Relaxed structures: SmMn2Si2

In SmMn2Si2, one Si atom in 10 was replaced by Ge, As or Sb. All runs used one cell of 25 atoms, in which the atoms and the lattice relaxed.

Ge substituting for Si in SmMn2Si2 (I4/mmm), 1 in 10, spin-polarized, relaxed in PBEsol:
{"group": "I4", "cell": {"a": 8.689, "c": 10.438}, "sites": [["Ge", "2a", 0, 0, 0.4215], ["Mn", "4b", 0, 0.5, 0.0504], ["Mn", "8c", 0.1009, 0.7984, 0.0494], ["Mn", "8c", 0.1013, 0.7974, 0.5519], ["Si", "2a", 0, 0, 0.17], ["Si", "8c", 0.0994, 0.3001, 0.9238], ["Si", "8c", 0.0999, 0.3004, 0.677], ["Sm", "2a", 0, 0, 0.8008], ["Sm", "8c", 0.1002, 0.3004, 0.2995]]}

As substituting for Si in SmMn2Si2 (I4/mmm), 1 in 10, spin-polarized, relaxed in PBEsol:
{"group": "I4", "cell": {"a": 8.663, "c": 10.447}, "sites": [["As", "2a", 0, 0, 0.422], ["Mn", "4b", 0, 0.5, 0.0506], ["Mn", "8c", 0.1006, 0.7988, 0.5518], ["Mn", "8c", 0.1019, 0.7972, 0.0493], ["Si", "2a", 0, 0, 0.1661], ["Si", "8c", 0.0992, 0.2997, 0.6781], ["Si", "8c", 0.0994, 0.3005, 0.9236], ["Sm", "2a", 0, 0, 0.8023], ["Sm", "8c", 0.1, 0.2994, 0.2993]]}

Sb substituting for Si in SmMn2Si2 (I4/mmm), 1 in 10, spin-polarized, relaxed in PBEsol:
{"group": "I4", "cell": {"a": 8.733, "c": 10.534}, "sites": [["Mn", "4b", 0, 0.5, 0.0506], ["Mn", "8c", 0.1018, 0.7963, 0.0477], ["Mn", "8c", 0.1042, 0.7907, 0.5574], ["Sb", "2a", 0, 0, 0.4191], ["Si", "2a", 0, 0, 0.1597], ["Si", "8c", 0.0993, 0.3005, 0.9236], ["Si", "8c", 0.1009, 0.3013, 0.6784], ["Sm", "2a", 0, 0, 0.8011], ["Sm", "8c", 0.1014, 0.3045, 0.2976]]}
